NbHf2S2Te4 (P3m1)

NbHf2S2Te4 was derived from NbPt2S2Te4 (P3m1; itself made from PtTe2 by substitution) by replacing Pt by Hf.

Structure relaxed by PBE+D3(BJ) in the program GPAW. Also run on that structure: r2SCAN+rVV10 (VASP).

Computing times, on virtual CPUs of a shared server
Method | k-points | One run
PBE+D3(BJ) (GPAW) | 9×9×2 | 2.2 min on 2 CPUs
r2SCAN+rVV10 (VASP) | 9×9×2 | not given
One run is the wall time to compute the 9-atom cell from scratch, at fixed geometry with those k-points, plus any analysis of its bands, orbitals and charges, which differs between methods.

The density of states is a broadened average over interpolated bands, and can be 20% or more from the value at the Fermi level itself. The formation energy's elemental references include the S8 molecule.

Trigonal, P3m1 (No. 156), with a = 3.684 Å, c = 19.101 Å
S 1c (2/3, 1/3, 0.2483), 1b (1/3, 2/3, 0.7507)
Nb 1a (0, 0, 0.3178)
Te 1b (1/3, 2/3, 0.1020), 1c (2/3, 1/3, 0.5784), 1b (1/3, 2/3, 0.4155), 1c (2/3, 1/3, 0.9047)
Hf 1a (0, 0, 0.0033), 1a (0, 0, 0.6793)

Property | PBE+D3(BJ) | r2SCAN+rVV10
Formation energy (eV/atom) | −0.905 | n/a
Volume per atom (Å³) | 24.95 | n/a
Density of states at E_F (states/eV per atom) | 0.54 | 0.47

It has no band gap in PBE+D3(BJ), and the states at the Fermi level are mainly Nb d and Hf d.